Computed properties of Cd2AsI (P-6m2)

The starting structure is that of MnTe (P6_3/mmc), with Te replaced by equal parts of As and I and Mn replaced by Cd in one ordered arrangement.

How was it computed?
Structure relaxed by r2SCAN in the program VASP. Also run on that structure: LDA (Quantum ESPRESSO). Relaxed separately: PBEsol (GPAW) and the machine-learned potential MACE-MPA-0.

Computing times, on virtual CPUs of a shared server
Method | k-points | One run
r2SCAN (VASP) | 10×10×5 | not given
r2SCAN (GPAW) | 10×10×5 | 2.5 min on 2 CPUs
PBEsol (GPAW) | 10×10×5 | 48 s on 2 CPUs
LDA (Quantum ESPRESSO) | 10×10×5 | not given
LAK (VASP) | 10×10×5 | not given
MACE-MPA-0 | n/a | under 1 s on 1 CPU
One run is the wall time to compute the 4-atom cell from scratch, at fixed geometry with those k-points, plus any analysis of its bands, orbitals and charges, which differs between methods.

A machine-learned potential finds that this structure, once disturbed, distorts and gains at least 95 meV per atom. The density of states is a broadened average over interpolated bands, and can be 20% or more from the value at the Fermi level itself. The formation energy's elemental references include the I2 molecule. The Fermi velocity is from interpolated bands, which at times puts it 10 to 20% too low. The k-mesh alone can make changes of about 3% in the density of states, so its trend here is hardly resolved.

What does the calculation predict?
Method | Formation energy (eV/atom) | Volume per atom (Å³) | Density of states at E_F (states/eV per atom) | Mean Fermi velocity (10⁵ m/s)
r2SCAN | −0.268 | 27.45 | 0.18 | 4.7
PBEsol | −0.174 | 26.14 | 0.25 | 5.2
MACE-MPA-0 | −0.205 | 28.54 | n/a | n/a
LDA | n/a | n/a | 0.25 | 4.9

It has no band gap in r2SCAN, and the states at the Fermi level are mainly As p and Cd s.

What is known of its stability?
At 0 K, MACE-MPA-0 finds it unstable against strain.

Where are the atoms?
The crystal is hexagonal (P-6m2). Its primitive cell in JSON:
{"lattice_angstrom": [[4.1662, 0.0, 0.0], [-2.0831, 3.608, 0.0], [0.0, 0.0, 7.3038]], "species": ["As", "Cd", "Cd", "I"], "fractional": [[0.3333, 0.6667, 0.5], [0.6667, 0.3333, 0.6979], [0.6667, 0.3333, 0.3021], [0.0, 0.0, 0.0]]}